Relaxed structures: Ti4NbWAl6

In Ti4NbWAl6, every Ti atom was replaced by Ni or Hf. Each began in the structure of Ti4NbWAl6, and the atoms and the lattice relaxed within its symmetry.

Ti4NbWAl6 (C2/m), relaxed in MS-PBEl (VASP):
{"group": "C2/m", "cell": {"a": 7.909, "b": 8.252, "c": 6.228, "beta": 108.51}, "sites": [["Al", "4e", 0.25, 0.25, 0], ["Al", "8j", 0.0832, 0.2498, 0.3329], ["Nb", "2b", 0, 0.5, 0], ["Ti", "4i", 0.1643, 0, 0.6726], ["Ti", "4i", 0.172, 0.5, 0.6718], ["W", "2a", 0, 0, 0]]}

Ti4NbWAl6 (C2/m), relaxed in HISS (our DFT code):
{"group": "C2/m", "cell": {"a": 7.884, "b": 8.139, "c": 6.213, "beta": 108.39}, "sites": [["Al", "4e", 0.25, 0.25, 0], ["Al", "8j", 0.0831, 0.2496, 0.3327], ["Nb", "2b", 0, 0.5, 0], ["Ti", "4i", 0.1643, 0, 0.6702], ["Ti", "4i", 0.1711, 0.5, 0.6696], ["W", "2a", 0, 0, 0]]}

Ni4NbWAl6 (C2/m), relaxed in PBEsol (our DFT code):
{"group": "C2/m", "cell": {"a": 7.65, "b": 7.102, "c": 6.158, "beta": 108.11}, "sites": [["Al", "4e", 0.25, 0.25, 0], ["Al", "8j", 0.086, 0.2424, 0.3438], ["Nb", "2b", 0, 0.5, 0], ["Ni", "4i", 0.1594, 0.5, 0.6452], ["Ni", "4i", 0.1665, 0, 0.6556], ["W", "2a", 0, 0, 0]]}

Ni4NbWAl6 (C2/m), relaxed in MS-PBEl (VASP):
{"group": "C2/m", "cell": {"a": 7.682, "b": 7.089, "c": 6.212, "beta": 108.03}, "sites": [["Al", "4e", 0.25, 0.25, 0], ["Al", "8j", 0.0858, 0.2417, 0.3434], ["Nb", "2b", 0, 0.5, 0], ["Ni", "4i", 0.159, 0.5, 0.6446], ["Ni", "4i", 0.1668, 0, 0.654], ["W", "2a", 0, 0, 0]]}

Ni4NbWAl6 (C2/m), relaxed in HISS (our DFT code):
{"group": "C2/m", "cell": {"a": 7.654, "b": 7.038, "c": 6.184, "beta": 108.07}, "sites": [["Al", "4e", 0.25, 0.25, 0], ["Al", "8j", 0.0853, 0.2423, 0.3409], ["Nb", "2b", 0, 0.5, 0], ["Ni", "4i", 0.1594, 0.5, 0.6399], ["Ni", "4i", 0.1637, 0, 0.6499], ["W", "2a", 0, 0, 0]]}

Ni4NbWAl6 (C2/m), relaxed in HSE06 (our DFT code):
{"group": "C2/m", "cell": {"a": 7.655, "b": 7.07, "c": 6.218, "beta": 107.97}, "sites": [["Al", "4e", 0.25, 0.25, 0], ["Al", "8j", 0.0853, 0.242, 0.3413], ["Nb", "2b", 0, 0.5, 0], ["Ni", "4i", 0.1588, 0.5, 0.6406], ["Ni", "4i", 0.1648, 0, 0.6504], ["W", "2a", 0, 0, 0]]}

Hf4NbWAl6 (C2/m), relaxed in PBEsol (our DFT code):
{"group": "C2/m", "cell": {"a": 8.252, "b": 8.32, "c": 6.407, "beta": 108.8}, "sites": [["Al", "4e", 0.25, 0.25, 0], ["Al", "8j", 0.0813, 0.2499, 0.3252], ["Hf", "4i", 0.1666, 0, 0.6791], ["Hf", "4i", 0.1726, 0.5, 0.6776], ["Nb", "2b", 0, 0.5, 0], ["W", "2a", 0, 0, 0]]}

Hf4NbWAl6 (C2/m), relaxed in MS-PBEl (VASP):
{"group": "C2/m", "cell": {"a": 8.28, "b": 8.394, "c": 6.429, "beta": 108.78}, "sites": [["Al", "4e", 0.25, 0.25, 0], ["Al", "8j", 0.0812, 0.2499, 0.3249], ["Hf", "4i", 0.1664, 0, 0.6794], ["Hf", "4i", 0.173, 0.5, 0.678], ["Nb", "2b", 0, 0.5, 0], ["W", "2a", 0, 0, 0]]}

Hf4NbWAl6 (C2/m), relaxed in HISS (our DFT code):
{"group": "C2/m", "cell": {"a": 8.33, "b": 8.329, "c": 6.431, "beta": 108.87}, "sites": [["Al", "4e", 0.25, 0.25, 0], ["Al", "8j", 0.0811, 0.2498, 0.3246], ["Hf", "4i", 0.1669, 0, 0.6804], ["Hf", "4i", 0.1731, 0.5, 0.6795], ["Nb", "2b", 0, 0.5, 0], ["W", "2a", 0, 0, 0]]}

Hf4NbWAl6 (C2/m), relaxed in HSE06 (our DFT code):
{"group": "C2/m", "cell": {"a": 8.339, "b": 8.352, "c": 6.441, "beta": 108.87}, "sites": [["Al", "4e", 0.25, 0.25, 0], ["Al", "8j", 0.0811, 0.2499, 0.3243], ["Hf", "4i", 0.1669, 0, 0.6802], ["Hf", "4i", 0.1731, 0.5, 0.6794], ["Nb", "2b", 0, 0.5, 0], ["W", "2a", 0, 0, 0]]}

Ni4NbWAl6 (C2/m), held on the lattice of Ti4NbWAl6, relaxed in r2SCAN (our DFT code):
{"group": "C2/m", "cell": {"a": 7.901, "b": 8.196, "c": 6.215, "beta": 108.53}, "sites": [["Al", "4e", 0.25, 0.25, 0], ["Al", "8j", 0.0854, 0.2403, 0.3406], ["Nb", "2b", 0, 0.5, 0], ["Ni", "4i", 0.1609, 0, 0.6672], ["Ni", "4i", 0.1684, 0.5, 0.65], ["W", "2a", 0, 0, 0]]}

Ni4NbWAl6 (C2/m), held on the lattice of Ti4NbWAl6, relaxed in PBEsol (our DFT code):
{"group": "C2/m", "cell": {"a": 7.832, "b": 8.194, "c": 6.173, "beta": 108.49}, "sites": [["Al", "4e", 0.25, 0.25, 0], ["Al", "8j", 0.0854, 0.2408, 0.3405], ["Nb", "2b", 0, 0.5, 0], ["Ni", "4i", 0.1624, 0, 0.6678], ["Ni", "4i", 0.168, 0.5, 0.6537], ["W", "2a", 0, 0, 0]]}

Ni4NbWAl6 (C2/m), held on the lattice of Ti4NbWAl6, relaxed in MS-PBEl (VASP):
{"group": "C2/m", "cell": {"a": 7.909, "b": 8.252, "c": 6.228, "beta": 108.51}, "sites": [["Al", "4e", 0.25, 0.25, 0], ["Al", "8j", 0.0856, 0.2392, 0.3405], ["Nb", "2b", 0, 0.5, 0], ["Ni", "4i", 0.1581, 0, 0.6692], ["Ni", "4i", 0.169, 0.5, 0.65], ["W", "2a", 0, 0, 0]]}

Ni4NbWAl6 (C2/m), held on the lattice of Ti4NbWAl6, relaxed in HISS (our DFT code):
{"group": "C2/m", "cell": {"a": 7.885, "b": 8.138, "c": 6.213, "beta": 108.4}, "sites": [["Al", "4e", 0.25, 0.25, 0], ["Al", "8j", 0.0852, 0.2376, 0.3387], ["Nb", "2b", 0, 0.5, 0], ["Ni", "4i", 0.1584, 0, 0.6654], ["Ni", "4i", 0.1691, 0.5, 0.6443], ["W", "2a", 0, 0, 0]]}

Ni4NbWAl6 (C2/m), held on the lattice of Ti4NbWAl6, relaxed in HSE06 (our DFT code):
{"group": "C2/m", "cell": {"a": 7.918, "b": 8.157, "c": 6.209, "beta": 108.56}, "sites": [["Al", "4e", 0.25, 0.25, 0], ["Al", "8j", 0.0852, 0.2385, 0.339], ["Nb", "2b", 0, 0.5, 0], ["Ni", "4i", 0.1595, 0, 0.666], ["Ni", "4i", 0.1686, 0.5, 0.6445], ["W", "2a", 0, 0, 0]]}
